Relaxed structures: WMoO6

In WMoO6, every W atom was replaced by Cr, Te or Re. Each began in the structure of WMoO6, and the atoms and the lattice relaxed within its symmetry.

WMoO6 (Pm), relaxed in rVV10 (VASP):
{"group": "Pm", "cell": {"a": 3.876, "b": 3.763, "c": 7.25, "beta": 103.63}, "sites": [["Mo", "1b", 0.347, 0.5, 0.2865], ["O", "1a", 0.0966, 0, 0.6748], ["O", "1a", 0.4449, 0, 0.365], ["O", "1a", 0.7282, 0, 0.9547], ["O", "1b", 0.2721, 0.5, 0.0475], ["O", "1b", 0.562, 0.5, 0.6368], ["O", "1b", 0.9081, 0.5, 0.3243], ["W", "1a", 0.641, 0, 0.7104]]}

CrMoO6 (Pm), held on the lattice of WMoO6, relaxed in rVV10 (VASP) (doubtful):
{"group": "Pm", "cell": {"a": 3.875, "b": 3.764, "c": 7.248, "beta": 103.64}, "sites": [["Cr", "1a", 0.676, 0, 0.6967], ["Mo", "1b", 0.3449, 0.5, 0.3049], ["O", "1a", 0.0776, 0, 0.667], ["O", "1a", 0.4415, 0, 0.38], ["O", "1a", 0.7164, 0, 0.9198], ["O", "1b", 0.2811, 0.5, 0.0641], ["O", "1b", 0.5604, 0.5, 0.6339], ["O", "1b", 0.9022, 0.5, 0.3336]]}
